Crystal record: CdFe3N4 (Pc)

This crystal was modelled from MnFe3N4 (I-42m) by rearranging the Mn and Fe atoms into a pattern of space group Pc, then replacing Mn by Cd.

How was it computed?
The geometry is from PBEsol (VASP, 520 eV cutoff) under symmetry constraints. Values from the machine-learned potential MACE-MPA-0 and r2SCAN (VASP) follow a separate relaxation.

Computing times, on virtual CPUs of a shared Intel Xeon server
Method | k-points | One run
PBEsol (VASP) | 6×6×5 | not given
r2SCAN (VASP) | 6×6×5 | not given
SCAN+rVV10 (VASP) | 6×6×5 | not given
HSE06 (VASP) | 4×4×3 | not given
MACE-MPA-0 | n/a | under 1 s on 1 CPU
PBEsol+DMFT (w2dynamics) | 8×6×6 | 15 min on 16 CPUs
One run is the wall time to compute the 16-atom cell from scratch, at fixed geometry with those k-points, plus any analysis of its bands, orbitals and charges, which differs between methods. DMFT's k-points and times are for primitive cells, which can have fewer atoms, and one run covers its bands and all the iterations of its loop.

The properties listed below are for a state with no moment on Fe. The density of states is a broadened average over interpolated bands, and can be 20% or more from the value at the Fermi level itself.

Where are the atoms?
{"space_group": "Pc (No. 7)", "abc_angstrom": [5.44, 6.212, 5.211], "angles": [90, 109.2, 90], "sites": [["N", "2a", 0.1522, 0.1551, 0.9118], ["N", "2a", 0.6401, 0.6381, 0.3656], ["N", "2a", 0.5497, 0.1093, 0.3833], ["N", "2a", 0.1654, 0.414, 0.3498], ["Cd", "2a", 0.9678, 0.1455, 0.4687], ["Fe", "2a", 0.5144, 0.3939, 0.4885], ["Fe", "2a", 0.4919, 0.1479, 0.0224], ["Fe", "2a", 0.0047, 0.6124, 0.4894]]}

What is known of its stability?
At 0 K, MACE-MPA-0 finds no imaginary vibration in a supercell of 64 atoms. In PBEsol it is unstable against its elements.

What does the calculation predict?
Property | Method and value
Formation energy (eV/atom) | PBEsol gives 0.042, MACE-MPA-0 gives 0.160, r2SCAN gives 0.241
Volume per atom (Å³) | PBEsol gives 10.39, MACE-MPA-0 gives 11.10, r2SCAN gives 10.64
Bulk modulus (GPa) | MACE-MPA-0 gives 91
Density of states within 0.4 eV of E_F (states/eV per atom) | PBEsol gives 0.66, r2SCAN gives 0.53

It has no band gap in PBEsol, and the states at the Fermi level are mainly Fe d. In GPAW, PBEsol gives a formation energy of 0.099 eV/atom. Dynamical mean-field theory (PBEsol+DMFT in w2dynamics; U = 7.2 eV and J = 0.82 eV on Fe d; a static U of 6 eV on N p) describes the paramagnet at 600 K. Such results depend on U and J, and some true Mott insulators stay metals. The paramagnet is a Fermi liquid. It has a mass enhancement of 1.5 and no large unscreened d moment.